Relaxed structures from a DFT study of B on Zr's site in ZrO2 (Pca21)

They can include metastable forms and reference structures, such as a clean host or a free molecule. Learned potentials proposed many of the starting structures, and made any amorphous part.

A periodic cell (BO64Zr31, charge -1), relaxed in r2SCAN:
96
Lattice="10.5722 0 0 5.2861 -10.1442 0 5.2861 0 -10.1948" pbc="T T T"
Zr 13.458 -6.187 -10.163
Zr 10.746 -3.88 -10.193
Zr 16.048 -3.885 -10.18
Zr 13.406 -1.151 -10.188
B 11.139 -7.79 -10.098
Zr 18.669 -6.298 -10.134
O 14.617 -9.966 -8.938
O 19.794 -10.011 -8.869
O 17.311 -5.288 -8.895
O 12.031 -5.243 -8.893
O 9.385 -4.892 -8.889
O 14.676 -4.932 -8.899
O 11.93 -0.218 -8.95
O 6.751 -0.281 -8.839
O 11.252 -7.846 -8.702
O 16.572 -7.964 -8.387
O 13.933 -7.298 -8.391
O 5.992 -2.905 -8.356
O 11.291 -2.885 -8.384
O 13.951 -2.272 -8.404
O 8.662 -2.228 -8.366
O 8.623 -7.235 -8.299
Zr 13.023 -9.015 -7.708
Zr 18.361 -9.01 -7.699
Zr 10.394 -1.198 -7.683
Zr 5.11 -1.125 -7.73
Zr 15.705 -6.299 -7.616
Zr 10.388 -6.225 -7.602
Zr 7.756 -3.876 -7.64
Zr 13.055 -3.878 -7.618
O 14.412 -9.957 -6.412
O 6.477 -0.162 -6.359
O 11.797 -0.203 -6.409
O 9.151 -9.947 -6.34
O 6.471 -5.265 -6.342
O 11.743 -5.236 -6.328
O 9.117 -4.897 -6.344
O 14.395 -4.92 -6.346
O 12.434 -7.9 -5.957
O 4.563 -2.2 -5.854
O 7.203 -7.958 -5.828
O 9.85 -7.278 -5.829
O 15.122 -7.284 -5.804
O 7.213 -2.884 -5.819
O 12.493 -2.878 -5.814
O 9.867 -2.188 -5.842
Zr 10.719 -8.976 -5.089
Zr 16.029 -8.988 -5.132
Zr 8.074 -6.294 -5.08
Zr 13.351 -6.281 -5.082
Zr 5.428 -3.87 -5.107
Zr 8.094 -1.189 -5.111
Zr 13.388 -1.194 -5.109
Zr 10.718 -3.855 -5.045
O 14.644 -9.957 -3.867
O 11.991 -0.168 -3.88
O 9.34 -9.975 -3.797
O 6.709 -5.268 -3.8
O 12.013 -5.26 -3.795
O 9.361 -4.924 -3.805
O 14.657 -4.898 -3.808
O 6.712 -0.199 -3.824
O 5.993 -7.961 -3.277
O 11.3 -7.942 -3.312
O 5.992 -2.885 -3.282
O 3.35 -2.221 -3.291
O 8.659 -2.24 -3.344
O 8.624 -7.296 -3.243
O 13.943 -7.272 -3.239
O 11.288 -2.892 -3.234
Zr 5.157 -6.256 -2.566
Zr 10.41 -6.275 -2.551
Zr 7.702 -9.031 -2.533
Zr 13.074 -9 -2.546
Zr 7.772 -3.87 -2.547
Zr 13.059 -3.908 -2.513
Zr 5.111 -1.198 -2.539
Zr 10.414 -1.141 -2.488
O 14.309 -10.119 -1.39
O 1.375 -0.362 -1.38
O 9.151 -9.914 -1.254
O 6.523 -5.272 -1.254
O 3.872 -4.982 -1.251
O 9.165 -4.863 -1.259
O 6.449 -0.168 -1.283
O 11.782 -5.305 -1.247
O 7.207 -2.871 -0.751
O 4.555 -2.214 -0.75
O 12.545 -7.97 -0.71
O 9.825 -7.275 -0.736
O 1.978 -2.969 -0.669
O 9.884 -2.222 -0.718
O 7.061 -7.925 -0.617
O 4.758 -7.3 -0.561
Zr 10.72 -8.98 -0.011
Zr 2.744 -1.157 -0.016

A periodic cell (BO64Zr31, charge +1), relaxed in r2SCAN:
96
Lattice="10.5722 0 0 5.2861 -10.1442 0 5.2861 0 -10.1948" pbc="T T T"
Zr 13.364 -6.193 -10.173
Zr 18.475 -6.196 -10.102
B 10.843 -9.034 -9.218
O 11.916 -10.11 -9.007
O 20.136 -9.751 -8.988
O 12.065 -0.115 -8.958
O 14.659 -9.942 -8.948
O 11.938 -5.275 -8.895
O 17.214 -5.198 -8.876
O 14.583 -4.851 -8.919
O 9.298 -4.817 -8.915
O 16.582 -7.871 -8.431
O 8.659 -7.202 -8.42
O 11.272 -2.854 -8.447
O 5.988 -2.823 -8.393
O 13.915 -2.095 -8.371
O 13.878 -7.219 -8.337
O 8.583 -2.097 -8.341
O 11.179 -8.077 -8.136
Zr 18.363 -8.909 -7.686
Zr 5.124 -1.16 -7.668
Zr 10.421 -1.167 -7.677
Zr 13.109 -8.935 -7.615
Zr 10.368 -6.194 -7.61
Zr 15.665 -6.223 -7.618
Zr 7.759 -3.815 -7.633
Zr 13.022 -3.838 -7.649
O 9.145 -9.927 -6.415
O 14.465 -9.937 -6.393
O 6.474 -5.22 -6.365
O 9.123 -4.885 -6.37
O 14.394 -4.852 -6.367
O 6.537 -0.193 -6.402
O 11.794 -0.152 -6.431
O 11.765 -5.221 -6.344
O 7.208 -7.92 -5.889
O 12.479 -2.844 -5.863
O 4.571 -2.153 -5.857
O 9.865 -2.191 -5.878
O 12.534 -7.955 -5.773
O 9.851 -7.237 -5.797
O 15.146 -7.221 -5.809
O 7.209 -2.867 -5.817
Zr 10.741 -8.956 -5.134
Zr 16.022 -8.953 -5.137
Zr 8.08 -6.265 -5.092
Zr 13.355 -6.23 -5.076
Zr 5.427 -3.839 -5.123
Zr 10.722 -3.849 -5.051
Zr 8.11 -1.17 -5.122
Zr 13.366 -1.157 -5.145
O 9.329 -9.955 -3.854
O 14.637 -9.941 -3.88
O 6.693 -0.205 -3.852
O 11.974 -0.15 -3.911
O 6.697 -5.24 -3.835
O 12.007 -5.249 -3.787
O 9.348 -4.907 -3.823
O 14.643 -4.854 -3.826
O 8.67 -2.238 -3.359
O 11.259 -7.958 -3.285
O 6.012 -7.947 -3.29
O 8.596 -7.277 -3.251
O 5.989 -2.886 -3.277
O 3.34 -2.209 -3.333
O 13.977 -7.261 -3.244
O 11.299 -2.885 -3.242
Zr 5.174 -6.211 -2.694
Zr 7.723 -9.05 -2.562
Zr 13.057 -8.979 -2.596
Zr 10.363 -6.283 -2.564
Zr 7.777 -3.858 -2.579
Zr 5.103 -1.176 -2.59
Zr 13.043 -3.87 -2.515
Zr 10.403 -1.118 -2.519
O 14.274 -10.12 -1.424
O 1.429 -0.451 -1.437
O 9.181 -9.936 -1.283
O 6.473 -5.337 -1.26
O 9.106 -4.874 -1.27
O 6.442 -0.186 -1.287
O 11.708 -5.281 -1.245
O 3.875 -5.202 -1.249
O 7.196 -2.889 -0.753
O 4.501 -2.271 -0.809
O 12.579 -7.931 -0.746
O 9.742 -7.29 -0.724
O 9.86 -2.197 -0.737
O 7.096 -8.047 -0.599
O 1.986 -3.002 -0.649
O 5.661 -8.294 -0.338
Zr 2.781 -1.151 -0.057
Zr 8.079 -1.178 -0.068
Zr 10.741 -8.955 -0.032
Zr 5.418 -3.91 -0.027
Zr 10.698 -3.861 -0.015

A periodic cell (BO64Zr31, charge +3), relaxed in r2SCAN:
96
Lattice="10.5722 0 0 5.2861 -10.1442 0 5.2861 0 -10.1948" pbc="T T T"
Zr 18.586 -6.295 -10.121
Zr 13.323 -6.044 -10.053
O 19.92 -9.647 -9.151
O 14.696 -10.022 -8.967
O 12.015 -0.196 -8.966
O 17.227 -5.256 -8.901
O 9.265 -4.838 -8.914
O 14.596 -4.834 -8.88
O 6.762 -0.156 -8.926
O 11.9 -5.285 -8.805
O 16.573 -7.914 -8.478
O 13.889 -7.261 -8.384
O 11.283 -2.888 -8.412
O 5.976 -2.845 -8.371
O 13.924 -2.06 -8.361
O 8.638 -2.171 -8.333
O 8.646 -7.187 -8.224
Zr 5.209 -1.065 -7.779
Zr 13.209 -9.106 -7.746
Zr 18.279 -8.915 -7.662
Zr 7.713 -3.838 -7.652
Zr 15.666 -6.274 -7.616
Zr 13.036 -3.798 -7.613
Zr 10.428 -1.242 -7.632
Zr 10.279 -6.089 -7.497
O 11.504 -7.91 -7.239
O 9.187 -9.9 -6.509
O 14.461 -9.957 -6.363
O 6.46 -5.246 -6.35
O 6.57 -0.208 -6.393
O 11.801 -0.149 -6.428
O 11.791 -5.192 -6.284
O 9.136 -4.81 -6.342
O 14.42 -4.827 -6.346
O 12.405 -7.857 -6.073
O 12.477 -2.827 -5.856
O 4.615 -2.132 -5.882
O 17.728 -7.936 -5.838
O 15.062 -7.275 -5.827
O 7.238 -2.905 -5.777
O 9.882 -2.158 -5.786
O 9.814 -7.144 -5.662
Zr 10.675 -8.962 -5.202
Zr 13.412 -1.164 -5.208
Zr 16.01 -8.975 -5.091
Zr 8.032 -6.254 -5.066
Zr 13.411 -6.109 -5.064
Zr 5.441 -3.829 -5.112
Zr 8.093 -1.208 -5.074
Zr 10.732 -3.822 -5.019
O 9.327 -9.954 -3.92
O 6.662 -0.156 -3.886
O 11.981 -0.212 -3.926
O 14.62 -9.96 -3.798
O 6.672 -5.292 -3.761
O 12.01 -5.213 -3.762
O 9.333 -4.857 -3.802
O 14.648 -4.89 -3.803
O 11.318 -7.913 -3.4
O 3.365 -2.223 -3.37
O 8.648 -7.271 -3.291
O 13.951 -7.291 -3.332
O 6.026 -2.911 -3.266
O 6.037 -7.999 -3.213
O 11.3 -2.863 -3.197
O 8.639 -2.183 -3.211
Zr 7.822 -9.065 -2.654
Zr 12.998 -8.953 -2.649
Zr 5.138 -6.31 -2.576
Zr 10.386 -6.244 -2.643
Zr 7.773 -3.891 -2.553
Zr 5.114 -1.225 -2.632
Zr 13.081 -3.869 -2.484
Zr 10.49 -1.12 -2.515
O 1.432 -0.258 -1.392
O 9.284 -10.034 -1.347
O 6.589 -0.309 -1.334
O 14.438 -9.836 -1.241
O 6.448 -5.398 -1.187
O 11.722 -5.333 -1.233
O 3.834 -5.112 -1.249
O 9.156 -4.906 -1.249
O 8.13 -7.88 -0.8
O 12.372 -7.948 -0.81
O 9.561 -7.473 -0.781
O 4.528 -2.313 -0.841
O 1.956 -2.957 -0.668
O 7.243 -3.019 -0.654
O 9.894 -2.128 -0.689
O 4.505 -7.653 -0.445
B 14.821 -8.971 -0.179
Zr 10.82 -9.144 -0.05
Zr 2.775 -1.159 -0.055
Zr 5.371 -3.932 -0.007
Zr 10.742 -3.889 -0.012
Zr 8.083 -1.29 -0.039

A periodic cell (BO64Zr31, atomic moments summing to 0.9 μB), relaxed in r2SCAN:
96
Lattice="10.5722 0 0 5.2861 -10.1442 0 5.2861 0 -10.1948" pbc="T T T"
Zr 13.464 -6.175 -10.179
Zr 16.05 -3.89 -10.19
B 11.146 -7.799 -10.089
Zr 18.673 -6.295 -10.144
O 14.618 -9.956 -8.945
O 19.834 -10.024 -8.871
O 12.014 -5.251 -8.9
O 17.303 -5.291 -8.901
O 9.37 -4.872 -8.891
O 14.662 -4.918 -8.906
O 6.733 -0.324 -8.893
O 11.952 -0.204 -8.933
O 11.257 -7.88 -8.697
O 16.568 -7.964 -8.374
O 13.929 -7.277 -8.382
O 11.251 -2.881 -8.38
O 13.908 -2.259 -8.383
O 8.609 -2.17 -8.358
O 8.624 -7.23 -8.302
O 5.97 -2.919 -8.345
Zr 13.052 -8.973 -7.707
Zr 18.365 -8.991 -7.681
Zr 5.063 -1.168 -7.697
Zr 10.408 -1.169 -7.668
Zr 15.708 -6.285 -7.622
Zr 10.384 -6.222 -7.608
Zr 7.744 -3.892 -7.638
Zr 13.035 -3.892 -7.613
O 14.419 -9.932 -6.413
O 6.484 -5.258 -6.353
O 9.122 -4.892 -6.351
O 14.4 -4.909 -6.352
O 6.492 -0.167 -6.415
O 11.795 -0.194 -6.38
O 9.143 -9.953 -6.338
O 11.744 -5.237 -6.334
O 12.446 -7.902 -5.965
O 7.211 -7.956 -5.818
O 9.854 -7.279 -5.835
O 15.131 -7.269 -5.801
O 7.21 -2.881 -5.822
O 12.492 -2.877 -5.808
O 4.554 -2.194 -5.828
O 9.868 -2.176 -5.842
Zr 10.724 -8.98 -5.106
Zr 16.027 -8.97 -5.113
Zr 8.082 -6.283 -5.083
Zr 13.356 -6.272 -5.085
Zr 5.431 -3.875 -5.1
Zr 8.101 -1.184 -5.126
Zr 13.374 -1.188 -5.087
Zr 10.716 -3.85 -5.049
O 14.639 -9.954 -3.865
O 9.339 -9.958 -3.807
O 6.707 -5.267 -3.809
O 12.01 -5.259 -3.803
O 9.36 -4.92 -3.81
O 14.649 -4.893 -3.809
O 6.709 -0.198 -3.849
O 11.987 -0.174 -3.824
O 5.999 -7.958 -3.267
O 11.3 -7.943 -3.322
O 5.998 -2.885 -3.281
O 3.351 -2.206 -3.268
O 8.662 -2.228 -3.341
O 8.623 -7.285 -3.238
O 13.945 -7.268 -3.236
O 11.286 -2.893 -3.228
Zr 13.074 -8.997 -2.553
Zr 5.159 -6.251 -2.57
Zr 10.422 -6.27 -2.558
Zr 7.777 -3.872 -2.556
Zr 5.126 -1.184 -2.562
Zr 7.72 -8.998 -2.522
Zr 13.059 -3.91 -2.524
Zr 10.395 -1.146 -2.488
O 14.317 -10.106 -1.382
O 9.168 -9.916 -1.27
O 6.541 -5.278 -1.262
O 11.796 -5.308 -1.256
O 3.888 -4.977 -1.253
O 9.178 -4.859 -1.269
O 1.367 -0.346 -1.323
O 6.46 -0.173 -1.284
O 4.577 -2.213 -0.755
O 12.548 -7.969 -0.712
O 9.827 -7.273 -0.735
O 1.988 -2.974 -0.67
O 7.218 -2.882 -0.743
O 9.885 -2.218 -0.708
O 7.068 -7.93 -0.601
O 4.77 -7.3 -0.548
Zr 2.813 -1.192 -0.062
Zr 10.734 -8.971 -0.011
Zr 5.467 -3.892 -0.009
Zr 8.117 -1.152 -0.004

A periodic cell (BO64Zr31, charge +2, atomic moments summing to 0.9 μB), relaxed in r2SCAN:
96
Lattice="10.5722 0 0 5.2861 -10.1442 0 5.2861 0 -10.1948" pbc="T T T"
Zr 13.42 -6.124 -10.17
Zr 18.479 -6.191 -10.115
B 10.834 -9.125 -9.124
O 11.911 -10.13 -8.985
O 14.662 -9.932 -8.952
O 20.136 -9.781 -8.962
O 12.075 -0.105 -8.96
O 11.932 -5.281 -8.9
O 17.214 -5.197 -8.886
O 9.293 -4.806 -8.922
O 14.581 -4.841 -8.931
O 11.266 -2.852 -8.459
O 16.582 -7.861 -8.439
O 8.669 -7.211 -8.446
O 13.872 -7.218 -8.368
O 5.981 -2.837 -8.392
O 13.906 -2.103 -8.372
O 8.574 -2.085 -8.349
O 11.165 -8.074 -8.172
Zr 18.355 -8.903 -7.673
Zr 10.422 -1.168 -7.679
Zr 13.134 -8.934 -7.607
Zr 10.351 -6.167 -7.608
Zr 15.669 -6.221 -7.617
Zr 7.759 -3.806 -7.641
Zr 13.009 -3.834 -7.647
Zr 5.113 -1.205 -7.632
O 9.135 -9.933 -6.409
O 14.464 -9.931 -6.387
O 6.479 -5.225 -6.371
O 9.12 -4.876 -6.376
O 14.394 -4.85 -6.378
O 6.53 -0.179 -6.406
O 11.783 -0.145 -6.432
O 11.758 -5.214 -6.347
O 7.2 -7.919 -5.877
O 12.47 -2.841 -5.871
O 9.856 -2.189 -5.886
O 12.52 -7.937 -5.813
O 9.839 -7.244 -5.825
O 15.142 -7.223 -5.817
O 7.2 -2.858 -5.825
O 4.566 -2.16 -5.842
Zr 13.357 -1.166 -5.152
Zr 10.742 -8.95 -5.139
Zr 16.014 -8.949 -5.129
Zr 8.083 -6.26 -5.1
Zr 13.348 -6.221 -5.087
Zr 5.433 -3.851 -5.128
Zr 10.718 -3.839 -5.051
Zr 8.106 -1.168 -5.121
O 9.329 -9.953 -3.86
O 14.635 -9.939 -3.871
O 6.692 -0.2 -3.853
O 11.975 -0.158 -3.921
O 6.692 -5.242 -3.841
O 12.004 -5.242 -3.792
O 9.346 -4.906 -3.827
O 14.633 -4.845 -3.835
O 8.672 -2.229 -3.354
O 11.264 -7.948 -3.303
O 8.597 -7.274 -3.257
O 13.978 -7.261 -3.263
O 5.99 -2.891 -3.277
O 3.337 -2.195 -3.324
O 6.013 -7.961 -3.242
O 11.3 -2.873 -3.243
Zr 5.164 -6.204 -2.708
Zr 7.765 -9.07 -2.635
Zr 13.057 -8.971 -2.597
Zr 10.374 -6.278 -2.573
Zr 7.779 -3.852 -2.587
Zr 5.112 -1.182 -2.592
Zr 13.042 -3.865 -2.525
Zr 10.408 -1.106 -2.513
O 14.306 -10.068 -1.394
O 1.425 -0.392 -1.427
O 9.176 -9.914 -1.289
O 6.498 -5.372 -1.262
O 11.717 -5.271 -1.252
O 3.893 -5.199 -1.254
O 9.135 -4.842 -1.28
O 6.455 -0.189 -1.289
O 12.569 -7.918 -0.761
O 7.204 -2.894 -0.755
O 4.506 -2.26 -0.808
O 9.727 -7.284 -0.732
O 1.988 -2.983 -0.658
O 9.868 -2.173 -0.735
O 7.055 -8.089 -0.517
O 5.715 -8.27 -0.267
Zr 2.794 -1.151 -0.061
Zr 8.087 -1.172 -0.068
Zr 10.756 -8.95 -0.037
Zr 5.425 -3.911 -0.039
Zr 10.714 -3.841 -0.027

A periodic cell (BO64Zr31, charge +3), relaxed in r2SCAN:
96
Lattice="10.5722 0 0 5.2861 -10.1442 0 5.2861 0 -10.1948" pbc="T T T"
Zr 18.444 -6.211 -10.105
B 10.823 -9.44 -9.627
O 11.926 -10.109 -9.066
O 20.191 -9.888 -9.133
O 14.708 -9.97 -9.009
O 12.081 -0.084 -8.978
O 11.88 -5.31 -8.894
O 17.186 -5.19 -8.89
O 14.542 -4.862 -8.93
O 9.222 -4.774 -8.932
O 16.631 -7.794 -8.526
O 8.811 -7.278 -8.477
O 11.231 -2.866 -8.486
O 13.918 -7.273 -8.422
O 5.942 -2.82 -8.424
O 13.882 -2.106 -8.39
O 8.543 -2.043 -8.365
Zr 13.246 -9.037 -7.762
Zr 18.294 -8.859 -7.689
Zr 7.707 -3.772 -7.677
Zr 12.98 -3.819 -7.682
Zr 10.442 -1.19 -7.684
Zr 15.639 -6.206 -7.634
Zr 5.099 -1.2 -7.633
Zr 10.269 -6.055 -7.547
O 11.514 -7.862 -7.289
O 9.114 -9.889 -6.491
O 6.55 -0.167 -6.46
O 14.46 -9.912 -6.422
O 6.441 -5.202 -6.373
O 9.081 -4.817 -6.376
O 14.382 -4.791 -6.382
O 11.759 -0.11 -6.441
O 11.742 -5.17 -6.319
O 12.381 -7.83 -6.097
O 17.694 -7.865 -5.934
O 15.031 -7.224 -5.859
O 7.155 -2.83 -5.867
O 12.43 -2.796 -5.908
O 9.832 -2.161 -5.903
O 4.539 -2.102 -5.838
O 9.748 -7.169 -5.729
Zr 10.639 -8.956 -5.196
Zr 8.071 -1.154 -5.153
Zr 13.309 -1.13 -5.17
Zr 15.977 -8.917 -5.135
Zr 8.021 -6.229 -5.076
Zr 13.352 -6.079 -5.079
Zr 5.421 -3.805 -5.135
Zr 10.684 -3.791 -5.023
O 9.281 -9.912 -3.91
O 14.584 -9.921 -3.914
O 6.641 -0.159 -3.915
O 11.933 -0.125 -3.913
O 6.636 -5.21 -3.83
O 11.983 -5.195 -3.785
O 9.309 -4.887 -3.828
O 14.595 -4.815 -3.844
O 11.261 -7.907 -3.419
O 13.93 -7.251 -3.363
O 8.639 -2.226 -3.398
O 5.952 -7.939 -3.271
O 5.973 -2.856 -3.31
O 3.288 -2.165 -3.347
O 8.528 -7.251 -3.238
O 11.277 -2.85 -3.247
Zr 5.125 -6.199 -2.704
Zr 7.693 -9.026 -2.576
Zr 13.024 -8.961 -2.64
Zr 10.34 -6.28 -2.599
Zr 7.752 -3.835 -2.581
Zr 5.072 -1.16 -2.647
Zr 13.016 -3.84 -2.506
Zr 10.359 -1.095 -2.544
O 14.25 -10.089 -1.448
O 1.344 -0.389 -1.396
O 9.149 -9.949 -1.335
O 6.446 -5.364 -1.271
O 11.679 -5.281 -1.255
O 3.839 -5.231 -1.258
O 9.084 -4.866 -1.281
O 6.418 -0.189 -1.331
O 4.462 -2.313 -0.878
O 12.554 -7.915 -0.82
O 9.713 -7.305 -0.79
O 7.158 -2.902 -0.76
O 9.814 -2.203 -0.783
O 1.939 -2.993 -0.659
O 7.099 -8.065 -0.546
O 5.69 -8.24 -0.155
Zr 10.75 -8.941 -0.094
Zr 5.391 -3.941 -0.061
Zr 2.806 -1.204 -0.123
Zr 8.055 -1.182 -0.098
Zr 8.073 -6.18 0
Zr 10.649 -3.867 -0.049

A periodic cell (BO64Zr31, charge +3), relaxed in r2SCAN:
96
Lattice="10.5722 0 0 5.2861 -10.1442 0 5.2861 0 -10.1948" pbc="T T T"
Zr 16.008 -8.959 -10.163
Zr 13.389 -6.237 -10.155
Zr 10.729 -3.964 -10.178
Zr 15.974 -3.861 -10.176
Zr 8.161 -1.265 -10.112
Zr 18.517 -6.25 -10.044
O 10.364 -8.448 -9.781
O 12.077 -9.864 -9.016
O 19.894 -9.883 -8.962
O 14.573 -4.857 -8.874
O 9.257 -4.784 -8.856
O 12.03 -0.149 -8.861
O 14.745 -9.977 -8.845
O 11.894 -5.378 -8.828
O 17.211 -5.183 -8.835
O 16.612 -7.843 -8.411
O 13.883 -7.266 -8.381
O 11.283 -2.904 -8.401
O 6.048 -2.711 -8.427
O 8.692 -7.196 -8.269
O 8.632 -2.103 -8.28
O 13.928 -2.121 -8.327
Zr 18.314 -8.897 -7.604
Zr 15.658 -6.217 -7.582
Zr 13.019 -3.85 -7.594
Zr 7.705 -3.808 -7.593
Zr 10.5 -1.206 -7.584
Zr 5.103 -1.111 -7.641
Zr 13.279 -8.964 -7.499
Zr 10.285 -6.04 -7.481
O 9.161 -9.895 -6.364
O 6.558 -0.136 -6.434
O 14.502 -9.982 -6.291
O 6.442 -5.206 -6.313
O 11.742 -5.15 -6.265
O 14.376 -4.88 -6.312
O 9.104 -4.832 -6.312
O 11.812 -0.132 -6.304
O 12.379 -7.825 -6.006
O 15.054 -7.327 -5.862
O 7.174 -7.894 -5.8
O 9.82 -7.232 -5.799
O 7.19 -2.85 -5.789
O 12.487 -2.793 -5.836
O 9.871 -2.189 -5.802
O 4.582 -2.132 -5.848
Zr 10.737 -8.94 -5.101
Zr 5.411 -3.819 -5.054
Zr 13.381 -1.145 -5.069
Zr 16.035 -8.941 -5.019
Zr 8.063 -6.245 -5.033
Zr 13.329 -6.233 -5.048
Zr 8.11 -1.203 -5.048
Zr 10.738 -3.795 -4.947
O 14.645 -9.952 -3.795
O 9.353 -9.923 -3.788
O 6.689 -5.238 -3.772
O 9.363 -4.903 -3.772
O 14.644 -4.869 -3.779
O 6.7 -0.177 -3.829
O 12.03 -5.224 -3.73
O 12.011 -0.181 -3.722
O 11.307 -7.902 -3.341
O 13.977 -7.29 -3.287
O 3.374 -2.217 -3.301
O 8.693 -2.241 -3.301
O 6.033 -7.93 -3.229
O 8.62 -7.254 -3.225
O 6.015 -2.864 -3.242
O 11.317 -2.854 -3.174
Zr 5.149 -6.224 -2.623
Zr 7.801 -8.963 -2.531
Zr 13.048 -8.971 -2.54
Zr 10.418 -6.256 -2.514
Zr 7.78 -3.874 -2.515
Zr 13.071 -3.879 -2.466
Zr 5.102 -1.184 -2.535
Zr 10.367 -1.123 -2.445
O 14.228 -10.138 -1.364
O 9.091 -10.016 -1.214
O 6.488 -5.382 -1.212
O 3.862 -5.152 -1.199
O 11.748 -5.244 -1.19
O 9.132 -4.885 -1.226
O 6.402 -0.18 -1.232
O 1.157 -0.063 -1.107
O 12.511 -7.921 -0.734
O 9.801 -7.301 -0.737
O 1.927 -2.876 -0.684
O 7.181 -2.933 -0.702
O 4.507 -2.308 -0.745
O 9.823 -2.207 -0.704
O 7.193 -8.075 -0.527
O 4.486 -7.673 -0.462
B 6.457 -9.21 -0.074
Zr 8.037 -1.184 -0.005

A periodic cell (BO64Zr31, atomic moments summing to 0.9 μB), relaxed in r2SCAN:
96
Lattice="10.5722 0 0 5.2861 -10.1442 0 5.2861 0 -10.1948" pbc="T T T"
Zr 13.425 -6.219 -10.161
Zr 10.759 -3.934 -10.167
Zr 16.025 -3.879 -10.153
Zr 15.99 -8.946 -10.138
Zr 18.673 -6.313 -10.106
Zr 13.37 -1.203 -10.121
Zr 8.119 -1.27 -10.029
O 14.719 -10.035 -8.888
O 19.843 -10.03 -8.875
O 17.328 -5.297 -8.883
O 9.37 -4.887 -8.871
O 14.674 -4.948 -8.874
O 6.795 -0.227 -8.875
O 11.984 -0.221 -8.88
O 12.005 -5.361 -8.841
O 16.656 -7.942 -8.387
O 13.972 -7.363 -8.425
O 8.768 -7.287 -8.356
O 6.08 -2.872 -8.376
O 11.347 -2.919 -8.374
O 14.017 -2.305 -8.362
O 8.739 -2.252 -8.311
Zr 18.426 -9.017 -7.686
Zr 5.156 -1.108 -7.72
Zr 13.14 -9.072 -7.648
O 11.285 -8.084 -7.61
Zr 15.725 -6.305 -7.602
Zr 7.774 -3.918 -7.595
Zr 13.082 -3.91 -7.602
Zr 10.499 -1.228 -7.597
Zr 10.388 -6.2 -7.499
O 14.501 -9.987 -6.36
O 9.218 -9.94 -6.334
O 6.504 -5.265 -6.338
O 11.814 -5.251 -6.271
O 9.152 -4.899 -6.309
O 14.458 -4.897 -6.331
O 6.583 -0.262 -6.332
O 11.871 -0.202 -6.34
O 7.269 -7.956 -5.853
O 12.575 -7.975 -5.808
O 15.154 -7.291 -5.829
O 7.267 -2.911 -5.783
O 12.53 -2.874 -5.814
O 4.61 -2.178 -5.83
O 9.911 -2.198 -5.793
O 9.875 -7.196 -5.635
Zr 10.771 -8.971 -5.13
Zr 16.08 -8.97 -5.095
Zr 5.475 -3.839 -5.086
Zr 8.119 -1.183 -5.07
Zr 13.429 -1.198 -5.084
Zr 8.075 -6.293 -5.026
Zr 13.416 -6.21 -5.043
Zr 10.752 -3.853 -4.993
O 9.383 -9.934 -3.785
O 14.68 -9.93 -3.829
O 6.725 -5.219 -3.778
O 12.046 -5.24 -3.75
O 9.381 -4.892 -3.761
O 14.667 -4.865 -3.791
O 6.732 -0.182 -3.794
O 12.038 -0.21 -3.764
O 6.097 -7.869 -3.388
O 11.301 -7.928 -3.292
O 13.968 -7.265 -3.293
O 6.027 -2.854 -3.258
O 3.378 -2.219 -3.29
O 8.693 -2.233 -3.308
O 8.634 -7.24 -3.19
O 11.313 -2.868 -3.217
Zr 7.813 -8.978 -2.575
Zr 5.16 -6.25 -2.588
Zr 13.048 -8.951 -2.526
Zr 10.441 -6.261 -2.532
Zr 7.791 -3.87 -2.519
Zr 13.068 -3.878 -2.487
Zr 5.108 -1.198 -2.513
Zr 10.344 -1.133 -2.468
O 8.811 -0.116 -1.423
O 6.055 -9.753 -1.348
O 8.935 -10.067 -1.221
O 6.512 -5.294 -1.234
O 11.785 -5.248 -1.208
O 3.872 -5.057 -1.221
O 9.16 -4.871 -1.218
O 6.303 -0.124 -1.224
B 5.857 -8.455 -0.863
O 4.769 -7.631 -0.886
O 9.823 -7.312 -0.755
O 7.138 -7.901 -0.671
O 12.529 -7.945 -0.705
O 7.226 -2.908 -0.709
O 1.916 -2.819 -0.745
O 4.562 -2.303 -0.734
O 9.913 -2.199 -0.686
